Hexagonal Mn6CBi4 from first principles

The starting structure is that of Rh6BSn4 (P63/mmc), with Rh replaced by Mn, Sn replaced by Bi, and B replaced by C.

Method
VASP relaxed the atoms and the lattice in PBE, with PBE PAW potentials (C, Mn_pv, Bi), a 520 eV cutoff, Gaussian smearing of 0.1 eV and 5×5×2 k-points along the computed cell's own vectors. The spins are collinear and spin–orbit coupling is left out, so no moment has an orbital part. An atom's moment is the part within a sphere round it, so the atoms' moments needn't add up to the cell's. In a test, such moments on V to Ni lay typically 0.2 to 0.4 μB from measured ordered moments. In a test, a search of spin orders like the one below ended with antiparallel spins for three in four known antiferromagnets, and with parallel ones for seven in eight ferromagnets.

Computing times, on virtual CPUs of a shared Intel Xeon server
Method | k-points | Work | Runs | Total CPU time
PBE (VASP) | 5×5×2 | 1 cell of 22 atoms, relaxed | 4 | 2.7 h
A total includes any relaxation, mostly from another method's geometry, and further runs for band edges, spin states, other properties or references, whose cells and meshes can differ.

The PBE formation energy is against the pure elements, each relaxed by the same method, and has no fitted corrections. In a test on known compounds, such values lay typically 0.05 eV per atom from measured enthalpies, and over 0.18 in one case of ten.

Structure
The crystal is hexagonal, P63/mmc (No. 194), with a = 5.846 Å, c = 13.824 Å. These and the sites are of the conventional cell, and the computed one has 22 atoms.

Element | Site | Position | Spin moment in PBE (μB)
C | 2a | 0, 0, 0 | −0.20
Mn | 12k | 0.3384, 0.1692, 0.0770 | 3.14
Bi | 2b | 0, 0, 1/4 | −0.14
Bi | 2d | 2/3, 1/3, 1/4 | −0.10
Bi | 4f | 1/3, 2/3, 0.1048 | −0.16

Results
Property | Method and value
Net spin moment of the 22-atom cell | PBE gives 37.74 μB
Formation energy | PBE gives 0.232 eV/atom
Volume | PBE gives 18.60 Å³ per atom

In PBE the state given has parallel spins, and no gap or one of under 0.1 eV. Its spins started with sizes of 4 μB on Mn. The crystal was first relaxed from a start with parallel spins, and two other patterns of signs were then tried at that geometry. The first state is the one given. The nearest other had antiparallel spins that cancel, and lay 14 meV per atom of Mn above it. An order that wasn't tried may lie lower. The relaxation kept the symmetry of the atoms and their starting spins. Any distortions of under 0.02 Å were then averaged out.

As the formation energy is positive, the crystal is unstable against its elements in this method.